Relaxed structures: PtPdNi2

Films of PtPdNi2 with (11-20) faces were cut to different thicknesses. Each has the bulk's composition, and bare surfaces. The in-plane lattice was held at the bulk's, and all atoms relaxed.

PtPdNi2 (R-3m), spin-polarized, relaxed in r2SCAN:
{"group": "R-3m", "cell": {"a": 2.692, "c": 25.375}, "sites": [["Ni", "6c", 0, 0, 0.2505], ["Pd", "3a", 0, 0, 0], ["Pt", "3b", 0, 0, 0.5]]}

The (11-20) surface of PtPdNi2 (R-3m), 4.0 Å film, spin-polarized, relaxed in PBEsol:
12
Lattice="8.4992 0 0 -0.8369 4.5431 0 0 0 15.6671" pbc="T T F"
Pt 4.25 0 6.531
Pd -0.418 2.272 6.511
Ni 1.935 1.103 6.688
Ni 5.728 3.44 6.688
Pd 0 0 7.834
Ni 6.165 1.168 7.834
Pt 3.831 2.272 7.834
Ni 1.497 3.375 7.834
Ni 1.935 1.103 8.979
Ni 5.728 3.44 8.979
Pt 4.25 0 9.136
Pd -0.418 2.272 9.157

The (11-20) surface of PtPdNi2 (R-3m), 4.0 Å film, spin-polarized, relaxed in r2SCAN:
12
Lattice="8.5998 0.0038 0 -0.8448 4.5858 0 0 0 15.6671" pbc="T T F"
Pt 4.3 0.002 6.55
Pd -0.422 2.293 6.495
Ni 1.95 1.111 6.687
Ni 5.806 3.479 6.687
Pd 0 0 7.834
Ni 6.251 1.179 7.834
Pt 3.878 2.295 7.834
Ni 1.505 3.411 7.834
Ni 1.95 1.111 8.98
Ni 5.806 3.479 8.98
Pt 4.3 0.002 9.117
Pd -0.422 2.293 9.172

The (11-20) surface of PtPdNi2 (R-3m), 5.3 Å film, spin-polarized, relaxed in PBEsol:
16
Lattice="8.4992 0 0 -0.8369 4.5431 0 0 0 17.0006" pbc="T T F"
Pt 4.25 0 6.513
Pd -0.418 2.272 6.473
Ni 1.925 1.091 6.777
Ni 5.737 3.452 6.777
Pd 0 0 7.821
Ni 6.16 1.158 7.775
Pt 3.831 2.272 7.77
Ni 1.502 3.385 7.775
Pt 4.25 0 9.231
Ni 1.92 1.114 9.226
Pd -0.418 2.272 9.18
Ni 5.742 3.429 9.226
Ni 6.155 1.181 10.224
Ni 1.507 3.362 10.224
Pd 0 0 10.528
Pt 3.831 2.272 10.487

The (11-20) surface of PtPdNi2 (R-3m), 5.3 Å film, spin-polarized, relaxed in r2SCAN:
16
Lattice="8.5998 0.0038 0 -0.8448 4.5858 0 0 0 17.0006" pbc="T T F"
Pd -0.422 2.293 6.45
Pt 4.3 0.002 6.507
Ni 1.946 1.102 6.687
Ni 5.809 3.487 6.687
Pd 0 0 7.804
Ni 6.243 1.164 7.799
Pt 3.878 2.295 7.758
Ni 1.512 3.425 7.799
Pt 4.3 0.002 9.243
Ni 1.934 1.133 9.202
Pd -0.422 2.293 9.197
Ni 5.821 3.457 9.202
Ni 6.231 1.194 10.314
Ni 1.524 3.395 10.314
Pt 3.878 2.295 10.494
Pd 0 0 10.551

The (11-20) surface of PtPdNi2 (R-3m), 6.7 Å film, spin-polarized, relaxed in PBEsol:
20
Lattice="8.4992 0 0 -0.8369 4.5431 0 0 0 18.3342" pbc="T T F"
Pd -0.418 2.272 6.505
Pt 4.25 0 6.551
Ni 1.928 1.093 6.768
Ni 5.734 3.45 6.768
Pd 0 0 7.789
Ni 6.168 1.166 7.83
Pt 3.831 2.272 7.763
Ni 1.494 3.377 7.83
Pt 4.25 0 9.167
Ni 1.913 1.138 9.167
Pd -0.418 2.272 9.167
Ni 5.749 3.405 9.167
Pd 0 0 10.545
Ni 6.168 1.166 10.505
Ni 1.494 3.377 10.505
Pt 3.831 2.272 10.571
Ni 1.928 1.093 11.567
Ni 5.734 3.45 11.567
Pt 4.25 0 11.784
Pd -0.418 2.272 11.829

The (11-20) surface of PtPdNi2 (R-3m), 6.7 Å film, spin-polarized, relaxed in r2SCAN:
20
Lattice="8.5998 0.0038 0 -0.8448 4.5858 0 0 0 18.3342" pbc="T T F"
Pt 4.3 0.002 6.521
Pd -0.422 2.293 6.489
Ni 1.95 1.103 6.678
Ni 5.805 3.486 6.678
Pt 3.878 2.295 7.741
Pd 0 0 7.777
Ni 6.238 1.167 7.832
Ni 1.517 3.423 7.832
Pt 4.3 0.002 9.167
Ni 1.937 1.158 9.167
Pd -0.422 2.293 9.167
Ni 5.818 3.431 9.167
Ni 6.238 1.167 10.503
Ni 1.517 3.423 10.503
Pd 0 0 10.557
Pt 3.878 2.295 10.594
Ni 1.95 1.103 11.657
Ni 5.805 3.486 11.657
Pt 4.3 0.002 11.813
Pd -0.422 2.293 11.845

The (11-20) surface of PtPdNi2 (R-3m), 8.0 Å film, spin-polarized, relaxed in PBEsol:
24
Lattice="8.4992 0 0 -0.8369 4.5431 0 0 0 19.6677" pbc="T T F"
Pt 4.25 0 6.525
Pd -0.418 2.272 6.485
Ni 1.933 1.094 6.781
Ni 5.729 3.449 6.781
Pd 0 0 7.796
Ni 6.167 1.16 7.847
Pt 3.831 2.272 7.779
Ni 1.495 3.383 7.847
Pt 4.25 0 9.163
Ni 1.909 1.133 9.206
Pd -0.418 2.272 9.15
Ni 5.753 3.41 9.206
Pd 0 0 10.518
Ni 6.172 1.139 10.462
Pt 3.831 2.272 10.505
Ni 1.49 3.404 10.462
Ni 1.913 1.111 11.82
Ni 5.749 3.432 11.82
Pt 4.25 0 11.889
Pd -0.418 2.272 11.872
Ni 6.147 1.177 12.887
Ni 1.515 3.366 12.887
Pt 3.831 2.272 13.143
Pd 0 0 13.183

The (11-20) surface of PtPdNi2 (R-3m), 8.0 Å film, spin-polarized, relaxed in r2SCAN:
24
Lattice="8.5998 0.0038 0 -0.8448 4.5858 0 0 0 19.6677" pbc="T T F"
Pd -0.422 2.293 6.439
Pt 4.3 0.002 6.5
Ni 1.95 1.108 6.679
Ni 5.805 3.481 6.679
Pd 0 0 7.77
Ni 6.247 1.168 7.83
Pt 3.878 2.295 7.757
Ni 1.508 3.422 7.83
Pd -0.422 2.293 9.142
Pt 4.3 0.002 9.157
Ni 1.929 1.144 9.193
Ni 5.826 3.446 9.193
Pd 0 0 10.525
Ni 6.248 1.153 10.475
Pt 3.878 2.295 10.511
Ni 1.507 3.437 10.475
Ni 1.93 1.129 11.838
Ni 5.825 3.461 11.838
Pt 4.3 0.002 11.911
Pd -0.422 2.293 11.898
Ni 6.227 1.188 12.989
Ni 1.528 3.401 12.989
Pd 0 0 13.229
Pt 3.878 2.295 13.168
